Relaxed structures: TiHf2C2N

In TiHf2C2N, one Hf atom in 10 (next to 2 C and 4 N) was replaced by Zr or Mo. All runs used one cell of 30 atoms, in which the atoms and the lattice relaxed.

TiHf2C2N (I4mm), relaxed in PBEsol (Quantum ESPRESSO):
{"group": "I4mm", "cell": {"a": 3.169, "c": 13.486}, "sites": [["C", "2a", 0, 0, 0.5009], ["C", "2a", 0, 0, 0.8357], ["Hf", "2a", 0, 0, 0.3365], ["Hf", "2a", 0, 0, 0.6644], ["N", "2a", 0, 0, 0.1635], ["Ti", "2a", 0, 0, 0.999]]}

TiHf2C2N (I4mm), relaxed in SCAN (VASP):
{"group": "I4mm", "cell": {"a": 3.174, "c": 13.512}, "sites": [["C", "2a", 0, 0, 0.5011], ["C", "2a", 0, 0, 0.8352], ["Hf", "2a", 0, 0, 0.3369], ["Hf", "2a", 0, 0, 0.6643], ["N", "2a", 0, 0, 0.1638], ["Ti", "2a", 0, 0, 0.9987]]}

Zr substituting for Hf (next to 2 C and 4 N) in TiHf2C2N (I4mm), 1 in 10, relaxed in PBEsol (Quantum ESPRESSO):
{"group": "I4", "cell": {"a": 7.092, "c": 13.496}, "sites": [["C", "2a", 0, 0, 0.0999], ["C", "2a", 0, 0, 0.7628], ["C", "8c", 0.1002, 0.7, 0.2643], ["C", "8c", 0.1004, 0.6998, 0.5991], ["Hf", "2a", 0, 0, 0.2639], ["Hf", "8c", 0.1, 0.7, 0.7635], ["Hf", "8c", 0.1006, 0.6999, 0.4357], ["N", "2a", 0, 0, 0.4365], ["N", "8c", 0.1008, 0.6972, 0.9365], ["Ti", "2a", 0, 0, 0.6009], ["Ti", "8c", 0.0998, 0.7001, 0.101], ["Zr", "2a", 0, 0, 0.9356]]}

Mo substituting for Hf (next to 2 C and 4 N) in TiHf2C2N (I4mm), 1 in 10, relaxed in PBEsol (Quantum ESPRESSO):
{"group": "I4", "cell": {"a": 7.066, "c": 13.399}, "sites": [["C", "2a", 0, 0, 0.0955], ["C", "2a", 0, 0, 0.7646], ["C", "8c", 0.1009, 0.6995, 0.2647], ["C", "8c", 0.1027, 0.6988, 0.5992], ["Hf", "2a", 0, 0, 0.2612], ["Hf", "8c", 0.0995, 0.7012, 0.7651], ["Hf", "8c", 0.1052, 0.6982, 0.4357], ["Mo", "2a", 0, 0, 0.9363], ["N", "2a", 0, 0, 0.4361], ["N", "8c", 0.1021, 0.6964, 0.9369], ["Ti", "2a", 0, 0, 0.6031], ["Ti", "8c", 0.0983, 0.7018, 0.0992]]}

Mo substituting for Hf (next to 2 C and 4 N) in TiHf2C2N (I4mm), 1 in 10, relaxed in SCAN (VASP):
{"group": "I4", "cell": {"a": 7.084, "c": 13.429}, "sites": [["C", "2a", 0, 0, 0.0969], ["C", "2a", 0, 0, 0.7632], ["C", "8c", 0.1011, 0.6994, 0.2652], ["C", "8c", 0.1036, 0.6986, 0.5991], ["Hf", "2a", 0, 0, 0.2613], ["Hf", "8c", 0.0992, 0.7013, 0.7646], ["Hf", "8c", 0.1071, 0.698, 0.4358], ["Mo", "2a", 0, 0, 0.9362], ["N", "2a", 0, 0, 0.4361], ["N", "8c", 0.1028, 0.6931, 0.9366], ["Ti", "2a", 0, 0, 0.6036], ["Ti", "8c", 0.097, 0.7031, 0.0995]]}
